Relaxed structures: Sc2Ru3Ni

One point defect at a time was put into Sc2Ru3Ni: Ni-on-Ru antisite; O interstitial. The perfect cell has 24 atoms. Its lattice was held, and the atoms relaxed.

A neutral Ni-on-Ru antisite in Sc2Ru3Ni (R-3m), 24-atom cell, relaxed in r2SCAN:
{"group": "C2/m", "cell": {"a": 10.156, "b": 10.171, "c": 7.186, "beta": 90.12}, "sites": [["Ni", "2b", 0, 0.5, 0], ["Ni", "4h", 0, 0.2506, 0.5], ["Ni", "4i", 0.2485, 0.5, 0.0001], ["Ru", "2a", 0, 0, 0], ["Ru", "4f", 0.25, 0.25, 0.5], ["Ru", "8j", 0.1234, 0.3785, 0.7505], ["Ru", "8j", 0.1263, 0.1252, 0.7494], ["Sc", "4i", 0.125, 0.5, 0.3763], ["Sc", "4i", 0.1262, 0, 0.3754], ["Sc", "8j", 0.1231, 0.252, 0.1221]]}

A neutral Ni-on-Ru antisite in Sc2Ru3Ni (R-3m), 24-atom cell, relaxed in PBEsol:
{"group": "C2/m", "cell": {"a": 10.088, "b": 10.116, "c": 7.143, "beta": 90.23}, "sites": [["Ni", "2b", 0, 0.5, 0], ["Ni", "4h", 0, 0.2505, 0.5], ["Ni", "4i", 0.2486, 0.5, 0.9997], ["Ru", "2a", 0, 0, 0], ["Ru", "4f", 0.25, 0.25, 0.5], ["Ru", "8j", 0.1234, 0.3782, 0.7507], ["Ru", "8j", 0.1261, 0.1252, 0.7496], ["Sc", "4i", 0.1249, 0.5, 0.3763], ["Sc", "4i", 0.1261, 0, 0.3753], ["Sc", "8j", 0.1235, 0.2519, 0.1226]]}

A neutral O interstitial in Sc2Ru3Ni (R-3m), 24-atom cell, relaxed in r2SCAN:
25
Lattice="0 5.872 4.1429 -5.0853 2.936 -4.1429 -5.0853 -2.936 4.1429" pbc="T T T"
Sc -5.092 5.922 -0.567
Sc -7.682 1.502 -0.547
Sc -2.389 1.524 -0.536
O -4.319 1.493 -0.227
Ni -5.086 8.728 0.004
Sc -5.122 3.097 0.565
Ru -8.904 0.824 2.005
Ru -1.248 0.76 2.047
Ru -3.822 5.077 2.039
Ru -6.4 5.199 2.022
Ru -5.105 7.325 2.044
Ru -6.36 0.722 2.097
Ru -3.824 0.709 2.123
Ru -2.512 2.922 2.089
Ru -7.59 2.95 2.08
Sc -5.107 2.943 3.598
Ni -2.566 1.446 4.132
Ni -7.618 1.487 4.135
Ni -5.174 5.684 4.157
Sc -5.028 0.043 4.669
Sc -7.639 4.411 4.676
Sc -2.547 4.398 4.652
Ru -6.374 2.21 6.194
Ru -3.803 2.209 6.204
Ru -5.081 4.346 6.21

A neutral O interstitial in Sc2Ru3Ni (R-3m), 24-atom cell, relaxed in PBEsol:
25
Lattice="0 5.8407 4.1128 -5.0582 2.9204 -4.1128 -5.0582 -2.9204 4.1128" pbc="T T T"
Sc -5.065 5.895 -0.552
Sc -7.626 1.493 -0.542
Sc -2.368 1.515 -0.545
O -4.273 1.445 -0.129
Ni -5.058 8.684 0.005
Sc -5.099 3.086 0.544
Ru -8.861 0.807 2.002
Ru -1.245 0.762 2.035
Ru -3.806 5.066 2.019
Ru -6.372 5.157 2.003
Ru -6.335 0.718 2.071
Ru -3.807 0.729 2.056
Ru -7.561 2.934 2.058
Ru -2.491 2.925 2.068
Ru -5.061 7.297 2.061
Sc -5.073 2.921 3.57
Ni -2.579 1.428 4.089
Ni -7.578 1.48 4.1
Ni -5.176 5.629 4.108
Sc -5.006 0.038 4.63
Sc -7.601 4.382 4.636
Sc -2.519 4.378 4.618
Ru -6.334 2.205 6.147
Ru -3.788 2.201 6.156
Ru -5.034 4.34 6.176
